Relaxed structures: ZnGeO3

One point defect at a time was put into ZnGeO3: Ge vacancy; Zn-on-Ge antisite; Ge interstitial. The perfect cell has 40 atoms. Its lattice was held, and the atoms relaxed.

A neutral Ge vacancy in ZnGeO3 (R-3), 40-atom cell, spin-polarized, relaxed in PBE (Quantum ESPRESSO):
{"group": "R3", "cell": {"a": 10.082, "c": 14.069}, "sites": [["Ge", "3a", 0, 0, 0.8448], ["Ge", "9b", 0.0013, 0.5049, 0.158], ["Ge", "9b", 0.0063, 0.4963, 0.8467], ["O", "9b", 0.0014, 0.6863, 0.5742], ["O", "9b", 0.0089, 0.1689, 0.2494], ["O", "9b", 0.0107, 0.1881, 0.577], ["O", "9b", 0.0151, 0.347, 0.0953], ["O", "9b", 0.0376, 0.8262, 0.0792], ["O", "9b", 0.1585, 0.1452, 0.7584], ["O", "9b", 0.1598, 0.6748, 0.0898], ["O", "9b", 0.1754, 0.0286, 0.9123], ["Zn", "3a", 0, 0, 0.3361], ["Zn", "3a", 0, 0, 0.6316], ["Zn", "9b", 0.0061, 0.5037, 0.6311], ["Zn", "9b", 0.1647, 0.3336, 0.7055]]}

A neutral Zn-on-Ge antisite in ZnGeO3 (R-3), 40-atom cell, spin-polarized, relaxed in PBE (Quantum ESPRESSO):
{"group": "R3", "cell": {"a": 10.082, "c": 14.069}, "sites": [["Ge", "3a", 0, 0, 0.8439], ["Ge", "9b", 0.0003, 0.5017, 0.1572], ["Ge", "9b", 0.1653, 0.334, 0.1773], ["O", "9b", 0.0058, 0.688, 0.5756], ["O", "9b", 0.0088, 0.1885, 0.5771], ["O", "9b", 0.0131, 0.1648, 0.2453], ["O", "9b", 0.0197, 0.3486, 0.0917], ["O", "9b", 0.0301, 0.8407, 0.0848], ["O", "9b", 0.1563, 0.6737, 0.0911], ["O", "9b", 0.1588, 0.1448, 0.7575], ["O", "9b", 0.1745, 0.0241, 0.9104], ["Zn", "3a", 0, 0, 0.1516], ["Zn", "3a", 0, 0, 0.3596], ["Zn", "3a", 0, 0, 0.6312], ["Zn", "9b", 0.0005, 0.4997, 0.3704], ["Zn", "9b", 0.0039, 0.503, 0.6328]]}

A neutral Ge interstitial in ZnGeO3 (R-3), 40-atom cell, relaxed in PBE (Quantum ESPRESSO):
{"group": "R3", "cell": {"a": 10.082, "c": 14.069}, "sites": [["Ge", "3a", 0, 0, 0.1645], ["Ge", "3a", 0, 0, 0.7994], ["Ge", "3a", 0, 0, 0.9621], ["Ge", "9b", 0.0015, 0.5062, 0.8456], ["Ge", "9b", 0.004, 0.4964, 0.1579], ["O", "9b", 0.0086, 0.6519, 0.2426], ["O", "9b", 0.0121, 0.8384, 0.101], ["O", "9b", 0.0245, 0.161, 0.2496], ["O", "9b", 0.0246, 0.3448, 0.0934], ["O", "9b", 0.1485, 0.4573, 0.5882], ["O", "9b", 0.1521, 0.6731, 0.0913], ["O", "9b", 0.1535, 0.4856, 0.2408], ["O", "9b", 0.1775, 0.148, 0.7428], ["Zn", "3a", 0, 0, 0.3735], ["Zn", "3a", 0, 0, 0.6031], ["Zn", "9b", 0.002, 0.4978, 0.368], ["Zn", "9b", 0.1732, 0.8226, 0.9665]]}
